Relaxed structures: YRhIn2

Biaxial strain was applied to YRhIn2 in the (100) plane. Positive strain is tensile. The atoms and the rest of the lattice relaxed, so that the only stress is the imposed one.

YRhIn2 (Cmcm), relaxed in LDA (VASP):
{"group": "Cmcm", "cell": {"a": 4.299, "b": 9.953, "c": 7.667}, "sites": [["In", "8f", 0, 0.3577, 0.5504], ["Rh", "4c", 0, 0.2144, 0.25], ["Y", "4c", 0, 0.0695, 0.75]]}

YRhIn2 (Cmcm), relaxed in r2SCAN+SOC (our DFT code):
{"group": "Cmcm", "cell": {"a": 4.381, "b": 10.171, "c": 7.764}, "sites": [["In", "8f", 0, 0.356, 0.5507], ["Rh", "4c", 0, 0.2141, 0.25], ["Y", "4c", 0, 0.0684, 0.75]]}

YRhIn2 (Cmcm), -0.8% biaxial strain in the (100) plane, relaxed in r2SCAN (our DFT code):
{"group": "Cmcm", "cell": {"a": 4.423, "b": 10.094, "c": 7.703}, "sites": [["In", "8f", 0, 0.3563, 0.5508], ["Rh", "4c", 0, 0.2124, 0.25], ["Y", "4c", 0, 0.0684, 0.75]]}

YRhIn2 (Cmcm), -0.8% biaxial strain in the (100) plane, relaxed in PBEsol (our DFT code):
{"group": "Cmcm", "cell": {"a": 4.375, "b": 9.985, "c": 7.671}, "sites": [["In", "8f", 0, 0.3573, 0.5508], ["Rh", "4c", 0, 0.2132, 0.25], ["Y", "4c", 0, 0.069, 0.75]]}

YRhIn2 (Cmcm), -0.8% biaxial strain in the (100) plane, relaxed in r2SCAN+SOC (our DFT code):
{"group": "Cmcm", "cell": {"a": 4.422, "b": 10.09, "c": 7.702}, "sites": [["In", "8f", 0, 0.3564, 0.5509], ["Rh", "4c", 0, 0.2125, 0.25], ["Y", "4c", 0, 0.0685, 0.75]]}

YRhIn2 (Cmcm), -0.8% biaxial strain in the (100) plane, relaxed in HSE06 (our DFT code):
{"group": "Cmcm", "cell": {"a": 4.335, "b": 9.986, "c": 7.956}, "sites": [["In", "8f", 0, 0.3544, 0.5501], ["Rh", "4c", 0, 0.2171, 0.25], ["Y", "4c", 0, 0.0656, 0.75]]}

YRhIn2 (Cmcm), +0.8% biaxial strain in the (100) plane, relaxed in r2SCAN (our DFT code):
{"group": "Cmcm", "cell": {"a": 4.339, "b": 10.257, "c": 7.827}, "sites": [["In", "8f", 0, 0.3557, 0.5505], ["Rh", "4c", 0, 0.2159, 0.25], ["Y", "4c", 0, 0.0683, 0.75]]}

YRhIn2 (Cmcm), +0.8% biaxial strain in the (100) plane, relaxed in PBEsol (our DFT code):
{"group": "Cmcm", "cell": {"a": 4.289, "b": 10.146, "c": 7.795}, "sites": [["In", "8f", 0, 0.3569, 0.5503], ["Rh", "4c", 0, 0.2167, 0.25], ["Y", "4c", 0, 0.0688, 0.75]]}

YRhIn2 (Cmcm), +0.8% biaxial strain in the (100) plane, relaxed in r2SCAN+SOC (our DFT code):
{"group": "Cmcm", "cell": {"a": 4.337, "b": 10.253, "c": 7.826}, "sites": [["In", "8f", 0, 0.3558, 0.5505], ["Rh", "4c", 0, 0.2159, 0.25], ["Y", "4c", 0, 0.0684, 0.75]]}

YRhIn2 (Cmcm), +0.8% biaxial strain in the (100) plane, relaxed in HSE06 (our DFT code):
{"group": "Cmcm", "cell": {"a": 4.238, "b": 10.147, "c": 8.084}, "sites": [["In", "8f", 0, 0.3543, 0.5492], ["Rh", "4c", 0, 0.2198, 0.25], ["Y", "4c", 0, 0.0662, 0.75]]}

YRhIn2 (Cmcm), +1.6% biaxial strain in the (100) plane, relaxed in r2SCAN (our DFT code):
{"group": "Cmcm", "cell": {"a": 4.288, "b": 10.338, "c": 7.889}, "sites": [["In", "8f", 0, 0.3556, 0.5502], ["Rh", "4c", 0, 0.218, 0.25], ["Y", "4c", 0, 0.0683, 0.75]]}

YRhIn2 (Cmcm), +1.6% biaxial strain in the (100) plane, relaxed in PBEsol (our DFT code):
{"group": "Cmcm", "cell": {"a": 4.237, "b": 10.226, "c": 7.857}, "sites": [["In", "8f", 0, 0.3569, 0.55], ["Rh", "4c", 0, 0.2187, 0.25], ["Y", "4c", 0, 0.0688, 0.75]]}

YRhIn2 (Cmcm), +1.6% biaxial strain in the (100) plane, relaxed in LDA (VASP):
{"group": "Cmcm", "cell": {"a": 4.205, "b": 10.112, "c": 7.79}, "sites": [["In", "8f", 0, 0.3575, 0.5498], ["Rh", "4c", 0, 0.2182, 0.25], ["Y", "4c", 0, 0.0692, 0.75]]}

YRhIn2 (Cmcm), +1.6% biaxial strain in the (100) plane, relaxed in r2SCAN+SOC (our DFT code):
{"group": "Cmcm", "cell": {"a": 4.288, "b": 10.334, "c": 7.888}, "sites": [["In", "8f", 0, 0.3557, 0.5502], ["Rh", "4c", 0, 0.2179, 0.25], ["Y", "4c", 0, 0.0685, 0.75]]}

YRhIn2 (Cmcm), +1.6% biaxial strain in the (100) plane, relaxed in HSE06 (our DFT code):
{"group": "Cmcm", "cell": {"a": 4.181, "b": 10.227, "c": 8.148}, "sites": [["In", "8f", 0, 0.3547, 0.5489], ["Rh", "4c", 0, 0.2216, 0.25], ["Y", "4c", 0, 0.067, 0.75]]}

YRhIn2 (Cmcm), +1.6% biaxial strain in the (100) plane, other dimensions held, relaxed in r2SCAN (our DFT code):
{"group": "Cmcm", "cell": {"a": 4.382, "b": 10.338, "c": 7.889}, "sites": [["In", "8f", 0, 0.3546, 0.5506], ["Rh", "4c", 0, 0.2159, 0.25], ["Y", "4c", 0, 0.0677, 0.75]]}

YRhIn2 (Cmcm), +1.6% biaxial strain in the (100) plane, other dimensions held, relaxed in PBEsol (our DFT code):
{"group": "Cmcm", "cell": {"a": 4.334, "b": 10.226, "c": 7.857}, "sites": [["In", "8f", 0, 0.3559, 0.5505], ["Rh", "4c", 0, 0.2166, 0.25], ["Y", "4c", 0, 0.0684, 0.75]]}

YRhIn2 (Cmcm), +1.6% biaxial strain in the (100) plane, other dimensions held, relaxed in r2SCAN+SOC (our DFT code):
{"group": "Cmcm", "cell": {"a": 4.381, "b": 10.334, "c": 7.888}, "sites": [["In", "8f", 0, 0.3547, 0.5506], ["Rh", "4c", 0, 0.2159, 0.25], ["Y", "4c", 0, 0.0678, 0.75]]}

YRhIn2 (Cmcm), +1.6% biaxial strain in the (100) plane, other dimensions held, relaxed in HSE06 (our DFT code):
{"group": "Cmcm", "cell": {"a": 4.285, "b": 10.227, "c": 8.148}, "sites": [["In", "8f", 0, 0.3533, 0.5494], ["Rh", "4c", 0, 0.2198, 0.25], ["Y", "4c", 0, 0.0658, 0.75]]}
